Dy3Ni13B2 (P6/mmm)

The starting structure is Materials Project mp-542729.

Method
VASP relaxed the atoms and the lattice in PBE, with PBE PAW potentials (B, Ni_pv, Dy_3), a 520 eV cutoff, Gaussian smearing of 0.1 eV and 6×6×3 k-points along the computed cell's own vectors. The spins are collinear and spin–orbit coupling is left out, so no moment has an orbital part. An atom's moment is the part within a sphere round it, so the atoms' moments needn't add up to the cell's. In a test, a search of spin orders like the one below ended with antiparallel spins for three in four known antiferromagnets, and with parallel ones for seven in eight ferromagnets.

Computing times, on virtual CPUs of a shared server
Method | k-points | Work | Runs | Total CPU time
PBE (VASP) | 6×6×3 | 1 cell of 18 atoms, relaxed | 4 | 2.7 h
A total includes any relaxation, mostly from another method's geometry, and further runs for band edges, spin states, other properties or references, whose cells and meshes can differ.

The 4f electrons of Dy are frozen in the core, as in Dy³⁺, so no computed moment includes theirs. By Hund's rules the free ion has 10 μB, from spin and orbit together, and a crystal's field can lower that. The PBE formation energy is against the pure elements, each relaxed by the same method, and has no fitted corrections. In a test on known compounds, such values lay typically 0.05 eV per atom from measured enthalpies, and over 0.18 in one case of ten. It doesn't show whether the crystal is stable against other compounds.

Structure
The crystal is hexagonal, P6/mmm (No. 191), with a = 4.930 Å, c = 10.879 Å. These and the sites are of the conventional cell, and the computed one has 18 atoms.

Element | Site | Position | Spin moment in PBE, without the 4f electrons of Dy (μB)
B | 2c | 1/3, 2/3, 0 | 0.00
Ni | 3g | 0, 1/2, 1/2 | 0.33
Ni | 4h | 1/3, 2/3, 0.3192 | 0.17
Ni | 6i | 0, 1/2, 0.1334 | 0.01
Dy | 1a | 0, 0, 0 | −0.01
Dy | 2e | 0, 0, 0.3277 | −0.04

Results
Net spin moment of the 18-atom cell, without the 4f electrons of Dy: PBE gives 1.53 μB
Formation energy: PBE gives −0.440 eV/atom
Volume: PBE gives 12.72 Å³ per atom

In PBE the state given has parallel spins, and no gap or one of under 0.1 eV. Its spins started with sizes of 1.5 μB on Ni. The crystal was first relaxed from a start with parallel spins, and two other patterns of signs were then tried at that geometry. The first state is the one given. The nearest other had no atom with a moment of 0.1 μB or more, with a net moment of 0.00 μB for this cell, and lay 2 meV per atom of Ni above it. So small a difference leaves the true order open. The relaxation kept the symmetry of the atoms and their starting spins. Any distortions of under 0.02 Å were then averaged out.